Relaxed structures: Mo2VO6

Films of Mo2VO6 with (001) faces were cut to different thicknesses. Each has the bulk's composition, and bare surfaces. The in-plane lattice was held at the bulk's, and all atoms relaxed.

The (001) surface of Mo2VO6 (P42/mnm), 4.2 Å film, spin-polarized, relaxed in r2SCAN:
9
Lattice="4.7401 0 0 0 4.7401 0 0 0 15.7352" pbc="T T F"
O 3.572 1.168 6.105
O 1.168 3.572 6.105
Mo 2.37 2.37 6.631
V 0 0 7.868
O 1.338 1.338 7.868
O 3.402 3.402 7.868
Mo 2.37 2.37 9.104
O 3.572 1.168 9.631
O 1.168 3.572 9.631

The (001) surface of Mo2VO6 (P42/mnm), 4.2 Å film, spin-polarized, relaxed in PBEsol (doubtful):
9
Lattice="4.7532 0 0 0 4.7532 0 0 0 15.7352" pbc="T T F"
O 3.703 1.05 6.576
O 1.05 3.703 6.576
Mo 2.377 2.377 6.67
V 0 0 7.868
O 1.319 1.319 7.868
O 3.435 3.435 7.868
Mo 2.377 2.377 9.066
O 3.703 1.05 9.159
O 1.05 3.703 9.159

The (001) surface of Mo2VO6 (P42/mnm), 8.3 Å film, spin-polarized, relaxed in r2SCAN (doubtful):
18
Lattice="4.7401 0 0 0 4.7401 0 0 0 19.8893" pbc="T T F"
O 3.645 1.095 6.326
O 1.095 3.645 6.326
Mo 2.37 2.37 6.762
V 0 0 7.549
O 1.317 1.317 7.872
O 3.423 3.423 7.872
O 3.804 0.936 9.17
Mo 2.37 2.37 9.249
O 0.936 3.804 9.17
Mo 0 0 10.64
O 1.434 1.434 10.719
O 3.306 3.306 10.719
O 3.687 1.053 12.017
O 1.053 3.687 12.017
V 2.37 2.37 12.34
Mo 0 0 13.128
O 1.275 1.275 13.564
O 3.465 3.465 13.564

The (001) surface of Mo2VO6 (P42/mnm), 8.3 Å film, spin-polarized, relaxed in PBEsol:
18
Lattice="4.7532 0 0 0 4.7532 0 0 0 19.8893" pbc="T T F"
O 3.701 1.052 6.493
O 1.052 3.701 6.493
Mo 2.377 2.377 6.799
V 0 0 7.598
O 1.301 1.301 7.901
O 3.452 3.452 7.901
O 3.813 0.94 9.193
Mo 2.377 2.377 9.24
O 0.94 3.813 9.193
Mo 0 0 10.649
O 1.436 1.436 10.696
O 3.317 3.317 10.696
O 3.678 1.075 11.989
O 1.075 3.678 11.989
V 2.377 2.377 12.291
Mo 0 0 13.09
O 1.325 1.325 13.396
O 3.428 3.428 13.396

The (001) surface of Mo2VO6 (P42/mnm), 12.5 Å film, spin-polarized, relaxed in r2SCAN (doubtful: the cell's symmetry or starting geometry may have kept it from a lower structure):
27
Lattice="4.7401 0 0 0 4.7401 0 0 0 24.0435" pbc="T T F"
O 3.654 1.086 6.304
O 1.086 3.654 6.304
Mo 2.37 2.37 6.695
V 0 0 7.567
O 1.317 1.317 7.815
O 3.423 3.423 7.815
O 3.804 0.936 9.153
Mo 2.37 2.37 9.158
O 0.936 3.804 9.153
O 1.391 1.391 10.607
O 3.349 3.349 10.607
Mo 0 0 10.716
O 3.69 1.05 12.022
V 2.37 2.37 12.022
O 1.05 3.69 12.022
Mo 0 0 13.327
O 1.391 1.391 13.437
O 3.349 3.349 13.437
O 3.804 0.936 14.89
Mo 2.37 2.37 14.886
O 0.936 3.804 14.89
O 1.317 1.317 16.229
O 3.423 3.423 16.229
V 0 0 16.477
Mo 2.37 2.37 17.348
O 3.654 1.086 17.739
O 1.086 3.654 17.739

The (001) surface of Mo2VO6 (P42/mnm), 12.5 Å film, spin-polarized, relaxed in PBEsol:
27
Lattice="4.7532 0 0 0 4.7532 0 0 0 24.0435" pbc="T T F"
O 3.705 1.048 6.508
O 1.048 3.705 6.508
Mo 2.377 2.377 6.771
V 0 0 7.637
O 1.305 1.305 7.882
O 3.448 3.448 7.882
O 3.808 0.945 9.204
Mo 2.377 2.377 9.203
O 0.945 3.808 9.204
Mo 0 0 10.734
O 1.403 1.403 10.653
O 3.35 3.35 10.653
O 3.695 1.059 12.022
V 2.377 2.377 12.022
O 1.059 3.695 12.022
Mo 0 0 13.31
O 1.403 1.403 13.39
O 3.35 3.35 13.39
O 3.808 0.945 14.84
Mo 2.377 2.377 14.841
O 0.945 3.808 14.84
O 1.305 1.305 16.162
O 3.448 3.448 16.162
V 0 0 16.407
Mo 2.377 2.377 17.272
O 3.705 1.048 17.536
O 1.048 3.705 17.536

The (001) surface of Mo2VO6 (P42/mnm), 16.6 Å film, spin-polarized, relaxed in r2SCAN (doubtful):
36
Lattice="4.7401 0 0 0 4.7401 0 0 0 28.1976" pbc="T T F"
O 3.652 1.088 6.246
O 1.088 3.652 6.246
Mo 2.37 2.37 6.649
V 0 0 7.497
O 1.318 1.318 7.765
O 3.423 3.423 7.765
O 3.807 0.933 9.094
Mo 2.37 2.37 9.121
O 0.933 3.807 9.094
Mo 0 0 10.629
O 1.401 1.401 10.568
O 3.339 3.339 10.568
O 3.683 1.057 11.931
O 1.057 3.683 11.931
V 2.37 2.37 12.034
Mo 0 0 13.225
O 1.397 1.397 13.417
O 3.343 3.343 13.417
O 3.767 0.973 14.78
O 0.973 3.767 14.78
Mo 2.37 2.37 14.972
V 0 0 16.163
O 1.313 1.313 16.267
O 3.427 3.427 16.267
O 3.771 0.969 17.63
Mo 2.37 2.37 17.569
O 0.969 3.771 17.63
Mo 0 0 19.077
O 1.437 1.437 19.104
O 3.303 3.303 19.104
O 3.688 1.052 20.433
O 1.052 3.688 20.433
V 2.37 2.37 20.7
Mo 0 0 21.549
O 1.282 1.282 21.951
O 3.458 3.458 21.951

The (001) surface of Mo2VO6 (P42/mnm), 16.6 Å film, spin-polarized, relaxed in PBEsol:
36
Lattice="4.7532 0 0 0 4.7532 0 0 0 28.1976" pbc="T T F"
O 3.704 1.049 6.501
O 1.049 3.704 6.501
Mo 2.377 2.377 6.779
V 0 0 7.628
O 1.304 1.304 7.886
O 3.449 3.449 7.886
O 3.812 0.942 9.195
Mo 2.377 2.377 9.21
O 0.942 3.812 9.195
Mo 0 0 10.711
O 1.41 1.41 10.664
O 3.344 3.344 10.664
O 3.693 1.061 11.987
O 1.061 3.693 11.987
V 2.377 2.377 12.073
Mo 0 0 13.277
O 1.397 1.397 13.411
O 3.356 3.356 13.411
O 3.773 0.98 14.787
O 0.98 3.773 14.787
Mo 2.377 2.377 14.921
V 0 0 16.125
O 1.316 1.316 16.211
O 3.437 3.437 16.211
O 3.786 0.967 17.533
Mo 2.377 2.377 17.487
O 0.967 3.786 17.533
Mo 0 0 18.988
O 1.435 1.435 19.003
O 3.318 3.318 19.003
O 3.681 1.073 20.311
O 1.073 3.681 20.311
V 2.377 2.377 20.57
Mo 0 0 21.419
O 1.327 1.327 21.697
O 3.426 3.426 21.697
